Relaxed structures: SnGe2S2O4

In SnGe2S2O4, every Sn atom was replaced by Ti or Zr. Each began in the structure of SnGe2S2O4, and the atoms and the lattice relaxed within its symmetry.

SnGe2S2O4 (P1), relaxed in PBEsol (VASP):
9
Lattice="-0.0184 -5.3632 2.4312 0.0013 -5.3961 -2.4857 5.9771 0.0209 -0.024" pbc="T T T"
O 0.603 -3.676 -1.485
Ge 3.904 -8.384 -1.099
Ge 1.981 -2.665 -1.098
Sn -0.007 -5.192 -0.341
S 4.934 -1.225 0.53
O 3.515 -8.564 0.615
O 2.283 -2.925 0.633
S 1.896 -5.861 0.957
O 4.731 -4.462 0.974

SnGe2S2O4 (P1), relaxed in PBE+U (SIESTA):
9
Lattice="-0.0288 -5.4656 2.4727 0.0132 -5.4836 -2.4936 6.0699 0.0206 -0.0509" pbc="T T T"
O 0.596 -3.714 -1.542
Ge 3.974 -8.529 -1.1
Ge 2.02 -2.708 -1.121
Sn 0 -5.25 -0.335
S 5.003 -1.252 0.493
O 3.597 -8.721 0.66
O 2.289 -3.005 0.653
S 1.945 -5.956 0.98
O 4.795 -4.58 1.026

TiGe2S2O4 (P1), relaxed in PBEsol (VASP):
9
Lattice="0.0018 -5.2729 2.4442 -0.0631 -5.3281 -2.5507 5.9985 0.0437 0.0762" pbc="T T T"
S 5.142 -6.587 -1.772
O 0.632 -3.746 -1.303
Ge 3.828 -8.201 -1.122
Ge 1.967 -2.584 -1.082
Ti 5.895 -5.01 -0.267
O 3.439 -8.491 0.574
O 2.311 -2.778 0.645
S 1.759 -5.766 0.853
O 4.712 -4.352 0.878

TiGe2S2O4 (P1), relaxed in PBE+U (SIESTA):
9
Lattice="-0.0332 -5.3718 2.4564 -0.0422 -5.4292 -2.5644 6.0513 0.0532 0.0092" pbc="T T T"
S 5.158 -6.677 -1.872
O 0.616 -3.806 -1.393
Ge 3.871 -8.341 -1.155
Ge 1.991 -2.647 -1.13
Ti 5.94 -5.068 -0.342
O 3.499 -8.66 0.584
O 2.274 -2.877 0.648
S 1.8 -5.87 0.84
O 4.763 -4.423 0.87

ZrGe2S2O4 (P1), relaxed in PBEsol (VASP):
9
Lattice="-0.3821 -5.4671 2.0528 -0.253 -5.8315 -2.8149 5.7026 0.3648 -0.1589" pbc="T T T"
S 4.389 -6.885 -2.365
O 0.467 -3.858 -1.66
Ge 3.307 -8.57 -1.607
Ge 1.754 -2.727 -1.274
Zr 4.982 -4.807 -1.043
S 1.471 -6.212 -0.011
O 2.946 -8.999 0.127
O 1.967 -2.936 0.464
O 4.436 -4.207 0.712

ZrGe2S2O4 (P1), relaxed in PBE+U (SIESTA):
9
Lattice="-0.4079 -5.5243 2.14 -0.2533 -5.8516 -2.8206 5.8218 0.3773 -0.1925" pbc="T T T"
S 4.458 -6.881 -2.378
O 0.49 -3.907 -1.687
Ge 3.36 -8.603 -1.584
Ge 1.795 -2.741 -1.286
Zr 5.112 -4.822 -1.04
S 1.48 -6.237 0.067
O 3.017 -9.056 0.191
O 1.982 -2.979 0.492
O 4.517 -4.243 0.72

TiGe2S2O4 (P1), held on the lattice of SnGe2S2O4, relaxed in r2SCAN (VASP):
9
Lattice="-0.0218 -5.3816 2.4381 -0.0068 -5.4278 -2.522 5.9971 0.0272 -0.0184" pbc="T T T"
S 5.102 -6.689 -1.789
O 0.65 -3.824 -1.341
Ge 3.886 -8.374 -1.14
Ge 1.988 -2.669 -1.131
Ti 5.918 -5.081 -0.34
O 3.452 -8.668 0.54
O 2.321 -2.891 0.588
S 1.775 -5.949 0.832
O 4.773 -4.384 0.831

TiGe2S2O4 (P1), held on the lattice of SnGe2S2O4, relaxed in PBEsol (VASP):
9
Lattice="-0.019 -5.3637 2.4298 0.002 -5.3979 -2.4871 5.9752 0.0209 -0.0254" pbc="T T T"
S 5.135 -6.685 -1.799
O 0.644 -3.809 -1.334
Ge 3.884 -8.338 -1.113
Ge 1.976 -2.642 -1.116
Ti 5.899 -5.07 -0.343
O 3.465 -8.625 0.577
O 2.289 -2.877 0.613
S 1.774 -5.897 0.846
O 4.744 -4.397 0.826

TiGe2S2O4 (P1), held on the lattice of SnGe2S2O4, relaxed in PBE+U (SIESTA):
9
Lattice="-0.0275 -5.4653 2.4743 0.0132 -5.4822 -2.4929 6.0699 0.0199 -0.0494" pbc="T T T"
S 5.201 -6.774 -1.847
O 0.649 -3.874 -1.382
Ge 3.953 -8.464 -1.109
Ge 2.013 -2.696 -1.137
Ti 6.001 -5.148 -0.346
O 3.554 -8.776 0.625
O 2.292 -2.962 0.638
S 1.821 -5.999 0.885
O 4.822 -4.48 0.858
